Computed properties of ZrPt2S4Se2 (Cm)

This crystal was built from ZrSn2S4Se2 (Cm; itself made from SnS2 by substitution) by replacing Sn by Pt.

Our DFT code relaxed the cell in r2SCAN+rVV10, with our DFT code's soft PAW datasets, plane waves to 500 eV, Gaussian smearing of 0.02 eV. That geometry also served for the hybrid HSE06 (VASP). A copy was also relaxed with rVV10 (our DFT code).

Computing times, on virtual CPUs of a shared AMD EPYC server
Method | k-points | One run
r2SCAN+rVV10 (our DFT code) | 7×7×3 | 89 s on 1 CPU
rVV10 (our DFT code) | 7×7×3 | 68 s on 1 CPU
SCAN (VASP) | 7×7×3 | not given
SCAN+rVV10 (VASP) | 7×7×3 | not given
HSE06 (VASP) | 4×4×2 | not given
One run is the wall time to compute the 9-atom cell from scratch, at fixed geometry with those k-points, plus any analysis of its bands, orbitals and charges, which differs between methods.

The cell's proportions changed by 41% as it relaxed. Spin-orbit coupling is left out of the properties listed below, though the crystal holds Pt. The formation energy's elemental references include the S8 molecule.

Monoclinic, Cm (No. 8), with a = 11.961 Å, b = 3.625 Å, c = 10.017 Å, β = 116.7°
S 2a (0.3183, 0, 0.9078), 2a (0.6540, 0, 0.0896), 2a (0.6971, 0, 0.5863), 2a (0.9954, 0, 0.7355)
Se 2a (0.0081, 0, 0.2684), 2a (0.3309, 0, 0.4209)
Zr 2a (0.9824, 0, 0.9777)
Pt 2a (0.3440, 0, 0.6762), 2a (0.6698, 0, 0.3375)

Property | Method and value
Band gap (eV) | r2SCAN+rVV10 gives 0.95, HSE06 gives 1.43, rVV10 gives 0.56
Formation energy (eV/atom) | r2SCAN+rVV10 gives −0.883, rVV10 gives −0.776
Volume per atom (Å³) | r2SCAN+rVV10 gives 21.55, rVV10 gives 22.13
Bulk modulus (GPa) | rVV10 gives 41
Harmonic-mean electron mass (m_e) | r2SCAN+rVV10 gives 0.751, rVV10 gives 0.672
Harmonic-mean hole mass (m_e) | r2SCAN+rVV10 gives 1.69

In r2SCAN+rVV10 the gap is indirect; the valence edge is mainly Se p and S p; the conduction edge is mainly S p and Pt d.

At 0 K, r2SCAN+rVV10 finds no imaginary vibration at the zone centre.